Relaxed structures: Be2HgZnSe4

Films of Be2HgZnSe4 with (010) faces were cut to different thicknesses. Each has the bulk's composition, and bare surfaces. Indices refer to the conventional cell of the ordered crystal (Cm). On the hexagonal axes of the simpler crystal in which Zn and Hg aren't told apart, (010) is of the type {11-20}. The in-plane lattice was held at the bulk's, and all atoms relaxed.

Be2HgZnSe4 (Cm), relaxed in HSE06:
{"group": "Cm", "cell": {"a": 13.151, "b": 3.897, "c": 6.779, "beta": 99.76}, "sites": [["Be", "2a", 0.2477, 0.5, 0.2439], ["Be", "2a", 0.2532, 0, 0.7558], ["Hg", "2a", 0.0088, 0.5, 0.5047], ["Se", "2a", 0.1914, 0, 0.0633], ["Se", "2a", 0.2082, 0.5, 0.5698], ["Se", "2a", 0.4166, 0.5, 0.2891], ["Se", "2a", 0.4235, 0, 0.8235], ["Zn", "2a", 0.0008, 0, 0]]}

The (010) surface of Be2HgZnSe4 (Cm), 3.9 Å film, relaxed in HSE06:
16
Lattice="6.7795 -0.0012 0 -2.2252 12.9611 0 0 0 14.9345" pbc="T T F"
Se 1.162 1.186 6.164
Se 3.654 7.571 6.157
Se 1.368 10.362 6.456
Se 5.861 4.089 6.739
Be 3.299 9.52 7.033
Hg 0.972 12.845 7.104
Be 0.965 3.076 7.203
Zn 5.463 6.43 7.254
Be -0.148 9.556 7.732
Zn 4.351 12.911 7.68
Hg 2.085 6.365 7.831
Be 4.412 3.039 7.902
Se 4.748 10.57 8.195
Se 2.481 3.881 8.478
Se 4.767 1.09 8.777
Se 0.05 7.667 8.771

The (010) surface of Be2HgZnSe4 (Cm), 3.9 Å film, relaxed in PBEsol:
16
Lattice="6.7351 0 0 -2.2084 12.8615 0 0 0 14.9345" pbc="T T F"
Se 3.645 7.511 6.148
Se 1.153 1.174 6.16
Se 1.359 10.278 6.434
Se 5.819 4.071 6.714
Be 3.279 9.447 7.047
Hg 0.971 12.743 7.123
Be 0.952 3.053 7.215
Zn 5.429 6.384 7.266
Be -0.152 9.484 7.719
Zn 4.325 12.814 7.668
Hg 2.075 6.312 7.811
Be 4.383 3.016 7.888
Se 4.714 10.502 8.22
Se 2.464 3.848 8.5
Se 4.749 1.08 8.786
Se 0.049 7.604 8.775

The (010) surface of Be2HgZnSe4 (Cm), 3.9 Å film, relaxed in r2SCAN:
16
Lattice="6.7846 -0.0002 0 -2.2248 12.9604 0 0 0 14.9345" pbc="T T F"
Se 1.156 1.188 6.161
Se 3.674 7.564 6.159
Se 1.37 10.351 6.443
Se 5.865 4.108 6.753
Be 3.305 9.519 7.026
Hg 0.974 12.839 7.105
Be 0.962 3.078 7.209
Zn 5.466 6.435 7.27
Be -0.15 9.558 7.725
Zn 4.354 12.915 7.664
Hg 2.086 6.359 7.83
Be 4.418 3.039 7.908
Se 4.752 10.588 8.181
Se 2.482 3.871 8.492
Se 4.786 1.083 8.776
Se 0.043 7.668 8.773

The (010) surface of Be2HgZnSe4 (Cm), 5.8 Å film, relaxed in HSE06:
24
Lattice="6.7795 -0.0012 0 -2.2252 12.9611 0 0 0 16.8689" pbc="T T F"
Se 3.56 7.58 6.14
Se 0.941 1.086 6.264
Se 5.72 3.989 6.539
Se 1.305 10.241 6.522
Hg 0.887 12.762 6.689
Zn 5.511 6.365 6.799
Be 0.892 3.118 6.995
Be 3.334 9.558 6.988
Zn 0.094 0.179 8.434
Se 4.64 1.091 8.434
Be 4.696 3.302 8.434
Se 2.378 3.922 8.434
Hg 2.563 6.616 8.434
Se 0.079 7.512 8.434
Be 0.215 9.729 8.434
Se 4.721 10.528 8.434
Be 0.892 3.118 9.874
Be 3.334 9.558 9.881
Zn 5.511 6.365 10.07
Hg 0.887 12.762 10.18
Se 5.72 3.989 10.33
Se 1.305 10.241 10.347
Se 0.941 1.086 10.605
Se 3.56 7.58 10.729

The (010) surface of Be2HgZnSe4 (Cm), 5.8 Å film, relaxed in PBEsol:
24
Lattice="6.7351 0 0 -2.2084 12.8615 0 0 0 16.8689" pbc="T T F"
Se 3.549 7.521 6.133
Se 0.914 1.074 6.274
Se 5.67 3.96 6.534
Se 1.294 10.143 6.517
Hg 0.865 12.651 6.733
Zn 5.46 6.307 6.849
Be 0.881 3.101 7.019
Be 3.319 9.486 7.011
Zn 0.111 0.185 8.434
Se 4.622 1.082 8.434
Be 4.666 3.288 8.434
Se 2.381 3.907 8.434
Hg 2.589 6.591 8.434
Se 0.095 7.451 8.434
Be 0.214 9.664 8.434
Se 4.711 10.471 8.434
Be 0.881 3.101 9.85
Be 3.319 9.486 9.858
Zn 5.46 6.307 10.019
Hg 0.865 12.651 10.136
Se 5.67 3.96 10.335
Se 1.294 10.143 10.352
Se 0.914 1.074 10.595
Se 3.549 7.521 10.736

The (010) surface of Be2HgZnSe4 (Cm), 5.8 Å film, relaxed in r2SCAN:
24
Lattice="6.7846 -0.0002 0 -2.2248 12.9604 0 0 0 16.8689" pbc="T T F"
Se 3.591 7.582 6.132
Se 0.921 1.08 6.271
Se 5.712 4.007 6.533
Se 1.314 10.232 6.515
Hg 0.87 12.752 6.705
Zn 5.514 6.366 6.825
Be 0.878 3.123 6.988
Be 3.35 9.564 6.98
Zn 0.089 0.18 8.434
Se 4.649 1.093 8.434
Be 4.696 3.305 8.434
Se 2.368 3.915 8.434
Hg 2.601 6.611 8.434
Se 0.094 7.5 8.434
Be 0.226 9.722 8.434
Se 4.731 10.543 8.434
Be 0.878 3.123 9.881
Be 3.35 9.564 9.889
Zn 5.514 6.366 10.043
Hg 0.87 12.752 10.164
Se 5.712 4.007 10.336
Se 1.314 10.232 10.354
Se 0.921 1.08 10.598
Se 3.591 7.582 10.737

The (010) surface of Be2HgZnSe4 (Cm), 7.7 Å film, relaxed in HSE06:
32
Lattice="6.7795 -0.0012 0 -2.2252 12.9611 0 0 0 18.8034" pbc="T T F"
Se 3.604 7.62 6.012
Se 0.972 1.103 6.131
Se 5.729 4.006 6.628
Se 1.257 10.232 6.599
Hg 0.859 12.767 6.793
Zn 5.447 6.385 6.926
Be 3.284 9.513 7.034
Be 0.883 3.061 7.051
Hg 2.4 6.5 8.05
Zn 0.057 0.072 8.167
Be 4.656 3.278 8.429
Se 2.366 3.878 8.447
Be 0.106 9.722 8.434
Se 4.654 10.507 8.429
Se 4.65 1.062 8.487
Se 0.013 7.492 8.567
Se 1.126 1.012 10.236
Se 3.537 7.543 10.316
Be 1.218 3.241 10.37
Se 5.766 4.027 10.374
Be 3.544 9.759 10.374
Se 1.254 10.359 10.356
Zn -1.055 6.552 10.637
Hg 3.512 0.019 10.753
Be 4.397 3.032 11.769
Be -0.229 9.541 11.752
Zn 4.334 12.866 11.878
Hg 1.971 6.287 12.01
Se 2.369 3.751 12.204
Se 4.616 10.486 12.175
Se -0.141 7.583 12.673
Se 4.717 1.14 12.791

The (010) surface of Be2HgZnSe4 (Cm), 7.7 Å film, relaxed in PBEsol:
32
Lattice="6.7351 0 0 -2.2084 12.8615 0 0 0 18.8034" pbc="T T F"
Se 3.593 7.56 6.004
Se 0.948 1.09 6.141
Se 5.679 3.981 6.629
Se 1.24 10.133 6.603
Hg 0.833 12.655 6.849
Zn 5.389 6.333 6.977
Be 0.869 3.039 7.079
Be 3.263 9.43 7.059
Hg 2.414 6.466 8.062
Zn 0.077 0.071 8.174
Be 4.628 3.271 8.442
Be 0.104 9.656 8.447
Se 4.632 10.44 8.438
Se 4.637 1.056 8.495
Se 2.361 3.853 8.457
Se 0.02 7.429 8.583
Se 1.124 0.998 10.22
Se 3.533 7.486 10.309
Se 1.257 10.284 10.346
Be 1.208 3.225 10.356
Se 5.736 4.01 10.365
Be 3.524 9.701 10.361
Zn -1.028 6.502 10.63
Hg 3.518 0.035 10.742
Be 4.367 2.999 11.744
Be -0.235 9.47 11.724
Zn 4.285 12.764 11.827
Hg 1.937 6.224 11.954
Se 2.344 3.702 12.201
Se 4.574 10.412 12.174
Se -0.156 7.521 12.662
Se 4.698 1.129 12.799

The (010) surface of Be2HgZnSe4 (Cm), 7.7 Å film, relaxed in r2SCAN:
32
Lattice="6.7846 -0.0002 0 -2.2248 12.9604 0 0 0 18.8034" pbc="T T F"
Se 3.637 7.625 6
Se 0.955 1.098 6.138
Se 5.726 4.025 6.626
Se 1.259 10.222 6.592
Hg 0.845 12.759 6.819
Be 0.873 3.066 7.045
Zn 5.445 6.388 6.952
Be 3.294 9.519 7.022
Hg 2.418 6.492 8.028
Zn 0.059 0.073 8.171
Be 4.66 3.281 8.427
Se 2.364 3.872 8.444
Be 0.106 9.716 8.428
Se 4.659 10.523 8.419
Se 4.665 1.061 8.496
Se 0.018 7.481 8.574
Se 1.131 1.001 10.229
Se 3.552 7.542 10.308
Be 1.218 3.236 10.376
Se 5.771 4.042 10.384
Be 3.548 9.762 10.376
Se 1.252 10.352 10.359
Zn -1.054 6.553 10.632
Hg 3.53 0.012 10.775
Be 4.407 3.039 11.781
Be -0.239 9.546 11.758
Zn 4.333 12.869 11.851
Hg 1.957 6.279 11.984
Se 2.371 3.742 12.211
Se 4.613 10.506 12.177
Se -0.158 7.578 12.665
Se 4.75 1.144 12.804

The (010) surface of Be2HgZnSe4 (Cm), 9.7 Å film, relaxed in HSE06:
40
Lattice="6.7795 -0.0012 0 -2.2252 12.9611 0 0 0 20.7378" pbc="T T F"
Se 3.563 7.632 6.029
Se 0.909 1.105 6.179
Se 5.703 3.999 6.627
Se 1.266 10.212 6.61
Hg 0.778 12.713 6.665
Zn 5.428 6.376 6.828
Be 0.858 3.071 7.082
Be 3.298 9.522 7.07
Hg 2.433 6.499 8.126
Zn 0.049 0.09 8.28
Se 4.624 1.071 8.288
Be 4.63 3.273 8.448
Se 0.021 7.489 8.425
Se 2.338 3.87 8.498
Be 0.128 9.705 8.469
Se 4.67 10.508 8.489
Se 1.039 1.005 10.369
Be 1.144 3.246 10.369
Se 5.692 3.98 10.369
Zn -1.032 6.464 10.369
Se 3.548 7.524 10.369
Be 3.546 9.75 10.369
Se 1.252 10.307 10.369
Hg 1.259 12.935 10.369
Se 2.338 3.87 12.24
Se 4.67 10.508 12.249
Be 4.63 3.273 12.29
Se 0.021 7.489 12.313
Be 0.128 9.705 12.269
Se 4.624 1.071 12.45
Zn 0.049 0.09 12.458
Hg 2.433 6.499 12.612
Be 0.858 3.071 13.656
Be 3.298 9.522 13.668
Zn 5.428 6.376 13.91
Se 5.703 3.999 14.111
Se 1.266 10.212 14.128
Hg 0.778 12.713 14.073
Se 0.909 1.105 14.559
Se 3.563 7.632 14.709

The (010) surface of Be2HgZnSe4 (Cm), 9.7 Å film, relaxed in PBEsol:
40
Lattice="6.7351 0 0 -2.2084 12.8615 0 0 0 20.7378" pbc="T T F"
Se 3.55 7.574 6.029
Se 0.882 1.09 6.203
Se 5.649 3.968 6.634
Se 1.252 10.11 6.618
Hg 0.752 12.599 6.733
Zn 5.366 6.318 6.889
Be 0.841 3.049 7.118
Be 3.279 9.442 7.105
Hg 2.445 6.464 8.138
Zn 0.061 0.091 8.296
Se 4.604 1.061 8.3
Se 0.028 7.423 8.442
Be 4.599 3.257 8.462
Se 2.334 3.846 8.513
Be 0.128 9.636 8.483
Se 4.654 10.446 8.503
Se 1.024 1 10.369
Be 1.139 3.238 10.369
Se 5.659 3.958 10.369
Zn -1.01 6.408 10.369
Se 3.548 7.474 10.369
Be 3.532 9.699 10.369
Se 1.255 10.22 10.369
Hg 1.248 12.835 10.369
Se 2.334 3.846 12.225
Se 4.654 10.446 12.234
Be 4.599 3.257 12.276
Se 0.028 7.423 12.296
Be 0.128 9.636 12.254
Zn 0.061 0.091 12.442
Se 4.604 1.061 12.438
Hg 2.445 6.464 12.599
Be 0.841 3.049 13.619
Be 3.279 9.442 13.633
Zn 5.366 6.318 13.849
Hg 0.752 12.599 14.005
Se 5.649 3.968 14.104
Se 1.252 10.11 14.12
Se 0.882 1.09 14.535
Se 3.55 7.574 14.709

The (010) surface of Be2HgZnSe4 (Cm), 9.7 Å film, relaxed in r2SCAN:
40
Lattice="6.7846 -0.0002 0 -2.2248 12.9604 0 0 0 20.7378" pbc="T T F"
Se 3.596 7.637 6.02
Se 0.89 1.1 6.19
Se 5.697 4.018 6.62
Se 1.273 10.201 6.603
Hg 0.756 12.698 6.687
Zn 5.427 6.378 6.858
Be 0.845 3.078 7.074
Be 3.312 9.529 7.062
Hg 2.459 6.492 8.113
Zn 0.045 0.094 8.288
Se 4.632 1.072 8.287
Be 4.632 3.276 8.444
Se 0.029 7.477 8.434
Se 2.332 3.864 8.494
Be 0.135 9.698 8.466
Se 4.68 10.525 8.484
Se 1.029 0.998 10.369
Be 1.136 3.247 10.369
Se 5.69 3.996 10.369
Zn -1.029 6.465 10.369
Se 3.567 7.524 10.369
Be 3.559 9.756 10.369
Se 1.26 10.298 10.369
Hg 1.26 12.928 10.369
Se 2.332 3.864 12.243
Be 4.632 3.276 12.294
Se 0.029 7.477 12.304
Be 0.135 9.698 12.271
Se 4.68 10.525 12.254
Zn 0.045 0.094 12.45
Se 4.632 1.072 12.451
Hg 2.459 6.492 12.625
Be 0.845 3.078 13.664
Be 3.312 9.529 13.676
Zn 5.427 6.378 13.879
Se 5.697 4.018 14.118
Se 1.273 10.201 14.135
Hg 0.756 12.698 14.051
Se 0.89 1.1 14.548
Se 3.596 7.637 14.718

The (010) surface of Be2HgZnSe4 (Cm), 9.7 Å film, relaxed in r2SCAN+D3(BJ):
40
Lattice="6.7389 0.0017 0 -2.2062 12.9065 0 0 0 20.7378" pbc="T T F"
Se 3.575 7.609 6.016
Se 0.879 1.094 6.191
Se 5.651 4.001 6.625
Se 1.258 10.155 6.609
Hg 0.763 12.649 6.699
Zn 5.397 6.355 6.866
Be 0.838 3.064 7.08
Be 3.293 9.491 7.067
Hg 2.456 6.468 8.116
Zn 0.053 0.09 8.293
Se 4.603 1.071 8.299
Se 0.034 7.446 8.444
Be 4.595 3.268 8.452
Se 2.316 3.849 8.503
Be 0.132 9.66 8.474
Se 4.651 10.483 8.493
Se 1.021 0.996 10.369
Be 1.127 3.238 10.369
Se 5.651 3.979 10.369
Zn -1.015 6.432 10.369
Se 3.545 7.494 10.369
Be 3.536 9.719 10.369
Se 1.254 10.253 10.369
Hg 1.256 12.867 10.369
Se 2.316 3.849 12.235
Se 4.651 10.483 12.245
Be 4.595 3.268 12.286
Se 0.034 7.446 12.294
Be 0.132 9.66 12.264
Zn 0.053 0.09 12.445
Se 4.603 1.071 12.439
Hg 2.456 6.468 12.622
Be 0.838 3.064 13.658
Be 3.293 9.491 13.671
Zn 5.397 6.355 13.872
Hg 0.763 12.649 14.039
Se 5.651 4.001 14.113
Se 1.258 10.155 14.129
Se 0.879 1.094 14.547
Se 3.575 7.609 14.721
